Computed properties of MnPd5Ni6 (P4/mmm)

This crystal was modelled from MnPt5Ni6 (P4/mmm; itself made from NiPt by substitution) by replacing Pt by Pd.

PBEsol: plane-wave DFT (VASP), gave the structure
MACE-MPA-0: machine-learned potential, relaxed for itself
MS2: meta-GGA DFT (VASP), at the PBEsol geometry

Computing times, on virtual CPUs of a shared Intel Xeon server
Method | k-points | One run
PBEsol (VASP) | 12×12×2 | 3.6 min on 16 CPUs
MS2 (VASP) | 12×12×2 | 59 min on 12 CPUs
MACE-MPA-0 | n/a | under 1 s on 1 CPU
One run is the wall time to compute the 12-atom cell from scratch, at fixed geometry with those k-points, plus any analysis of its bands, orbitals and charges, which differs between methods.

The formation energy's elemental references include antiferromagnetic fcc Mn. The density of states is a broadened average over interpolated bands, and can be 20% or more from the value at the Fermi level itself. The spins were started parallel, and another order may lie lower.

data_MnPd5Ni6
_symmetry_space_group_name_H-M 'P4/mmm'
_symmetry_Int_Tables_number 123
_cell_length_a 2.662
_cell_length_b 2.662
_cell_length_c 21.075
_cell_angle_alpha 90
_cell_angle_beta 90
_cell_angle_gamma 90
loop_
_atom_site_label
_atom_site_fract_x
_atom_site_fract_y
_atom_site_fract_z
Mn1 0 0 0
Ni1 0.5 0.5 0.0761
Ni2 0.5 0.5 0.2469
Ni3 0.5 0.5 0.4154
Pd1 0 0 0.1626
Pd2 0 0 0.331
Pd3 0 0 0.5

At 0 K, MACE-MPA-0 finds no imaginary vibration at the zone centre. In PBEsol it is unstable against its elements.

Property | PBEsol | MACE-MPA-0 | MS2
Formation energy (eV/atom) | 0.036 | 0.014 | n/a
Spin moment per atom (μB) | 0.74 | n/a | 0.88
Volume per atom (Å³) | 12.44 | 13.09 | n/a
Bulk modulus (GPa) | n/a | 166 | n/a
Density of states within 0.4 eV of E_F (states/eV per atom) | 1.46 | n/a | 0.87

It has no band gap in PBEsol, and the states at the Fermi level are mainly Ni d and Pd d. Local-orbital PBEsol in the program CP2K has no result, as it failed a test of convergence.